Relaxed structures: BaTiO3

Superlattices of BaTiO3 and SrTiO3 were built with (001) interfaces. Each has n planes of Ba and then n of Sr, and n was varied. Each stands free: its atoms and lattice relaxed, so the two kinds of layer share one in-plane lattice. The two pure crystals are given unstrained, in the same structure.

BaTiO3 (Amm2), relaxed in PBEsol (VASP):
{"group": "Amm2", "cell": {"a": 3.954, "b": 5.655, "c": 5.672}, "sites": [["Ba", "2a", 0, 0, 0.0077], ["O", "2a", 0, 0, 0.4931], ["O", "4e", 0.5, 0.2461, 0.7411], ["Ti", "2b", 0.5, 0, 0.5197]]}

BaSrTi2O6 (Pmm2), 1 + 1 superlattice, relaxed in PBEsol (VASP):
{"group": "Pmm2", "cell": {"a": 3.922, "b": 5.583, "c": 5.594}, "sites": [["Ba", "1b", 0, 0.5, 0.5051], ["O", "1a", 0, 0, 0.491], ["O", "1b", 0, 0.5, 0.9951], ["O", "2h", 0.5, 0.2453, 0.7469], ["O", "2h", 0.5, 0.2478, 0.2397], ["Sr", "1a", 0, 0, 0.0121], ["Ti", "1c", 0.5, 0, 0.5156], ["Ti", "1d", 0.5, 0.5, 0.0137]]}

BaSrTi2O6 (Pmm2), 1 + 1 superlattice, relaxed in r2SCAN (VASP):
{"group": "Pmm2", "cell": {"a": 3.943, "b": 5.617, "c": 5.629}, "sites": [["Ba", "1b", 0, 0.5, 0.505], ["O", "1a", 0, 0, 0.4918], ["O", "1b", 0, 0.5, 0.9955], ["O", "2h", 0.5, 0.2443, 0.747], ["O", "2h", 0.5, 0.2484, 0.2391], ["Sr", "1a", 0, 0, 0.0112], ["Ti", "1c", 0.5, 0, 0.5159], ["Ti", "1d", 0.5, 0.5, 0.014]]}

BaSrTi2O6 (Pmm2), 2 + 2 superlattice, relaxed in PBEsol (VASP):
{"group": "Pmm2", "cell": {"a": 3.926, "b": 5.584, "c": 11.171}, "sites": [["Ba", "1a", 0, 0, 0.5017], ["Ba", "1b", 0, 0.5, 0.7537], ["O", "1a", 0, 0, 0.2425], ["O", "1a", 0, 0, 0.7512], ["O", "1b", 0, 0.5, 0.002], ["O", "1b", 0, 0.5, 0.492], ["O", "2h", 0.5, 0.2457, 0.8756], ["O", "2h", 0.5, 0.2496, 0.1218], ["O", "2h", 0.5, 0.2521, 0.3679], ["O", "2h", 0.5, 0.2527, 0.6215], ["Sr", "1a", 0, 0, 0.0062], ["Sr", "1b", 0, 0.5, 0.2542], ["Ti", "1c", 0.5, 0, 0.254], ["Ti", "1c", 0.5, 0, 0.7605], ["Ti", "1d", 0.5, 0.5, 0.0096], ["Ti", "1d", 0.5, 0.5, 0.5046]]}

BaSrTi2O6 (Pmm2), 2 + 2 superlattice, relaxed in r2SCAN (VASP):
{"group": "Pmm2", "cell": {"a": 3.947, "b": 5.618, "c": 11.239}, "sites": [["Ba", "1a", 0, 0, 0.5015], ["Ba", "1b", 0, 0.5, 0.7535], ["O", "1a", 0, 0, 0.2424], ["O", "1a", 0, 0, 0.752], ["O", "1b", 0, 0.5, 0.0026], ["O", "1b", 0, 0.5, 0.4919], ["O", "2h", 0.5, 0.2447, 0.8759], ["O", "2h", 0.5, 0.2503, 0.1217], ["O", "2h", 0.5, 0.2517, 0.3675], ["O", "2h", 0.5, 0.2535, 0.6213], ["Sr", "1a", 0, 0, 0.006], ["Sr", "1b", 0, 0.5, 0.2539], ["Ti", "1c", 0.5, 0, 0.2537], ["Ti", "1c", 0.5, 0, 0.761], ["Ti", "1d", 0.5, 0.5, 0.01], ["Ti", "1d", 0.5, 0.5, 0.5044]]}

SrTiO3 (Amm2), relaxed in PBEsol (VASP):
{"group": "Amm2", "cell": {"a": 3.893, "b": 5.514, "c": 5.518}, "sites": [["O", "2a", 0, 0, 0.4956], ["O", "4e", 0.5, 0.2495, 0.2462], ["Sr", "2a", 0, 0, 0.0065], ["Ti", "2b", 0.5, 0, 0.5083]]}
